Crystal record: Mg2Hg4S2TeSe3 (Cm)

Mg2Hg4S2TeSe3 was derived from PbCd2STe2 (P3m1; itself made from CdTe by substitution) by replacing Cd by Hg, then replacing Pb by Mg, then replacing 75% of the Te by Se in an ordered pattern.

Structure relaxed by PBEsol in the program VASP. Also run on that structure: the hybrid HSE06 (VASP). Relaxed separately: the machine-learned potential MACE-MPA-0.

Computing times, on virtual CPUs of a shared Intel Xeon server
Method | k-points | One run
PBEsol (VASP) | 5×5×5 | 3.5 min on 2 CPUs
HSE06 (VASP) | 3×3×3 | 5.1 min on 16 CPUs
MACE-MPA-0 | n/a | under 1 s on 1 CPU
One run is the wall time to compute the 12-atom cell from scratch, at fixed geometry with those k-points, plus any analysis of its bands, orbitals and charges, which differs between methods.

Spin-orbit coupling is left out of the properties listed below, though the crystal holds Hg and Te. The formation energy's elemental references include the S8 molecule.

Property | PBEsol | HSE06 | MACE-MPA-0
Band gap (eV) | 0.00 | 0.47 | n/a
Formation energy (eV/atom) | −0.536 | n/a | −0.538
Volume per atom (Å³) | 27.62 | n/a | 29.32
Bulk modulus (GPa) | n/a | n/a | 39

It has no band gap in PBEsol.

At 0 K, MACE-MPA-0 finds no imaginary vibration in a supercell of 24 atoms. Its PBEsol energy of mixing from MgHg2STe2 and MgHg2SSe2 in the P3m1 structure is −4 meV/atom.

data_Mg2Hg4S2TeSe3
_symmetry_space_group_name_H-M 'Cm'
_symmetry_Int_Tables_number 8
_cell_length_a 22.112
_cell_length_b 4.293
_cell_length_c 7.398
_cell_angle_alpha 90
_cell_angle_beta 109.3
_cell_angle_gamma 90
loop_
_atom_site_label
_atom_site_fract_x
_atom_site_fract_y
_atom_site_fract_z
S1 0.5334 0 0.8653
S2 0.0332 0 0.3673
Hg1 0.6565 0 0.9877
Hg2 0.1548 0 0.4931
Hg3 0.3305 0 0.9928
Hg4 0.8467 0 0.5157
Se1 0.3835 0 0.3742
Se2 0.8822 0 0.8905
Se3 0.2041 0 0.8714
Te1 0.7116 0 0.3797
Mg1 0.0067 0 0.0069
Mg2 0.5068 0 0.5053

Mg has 3 S at 2.53 to 2.54 and 1 Se at 2.58 to 2.60 Å.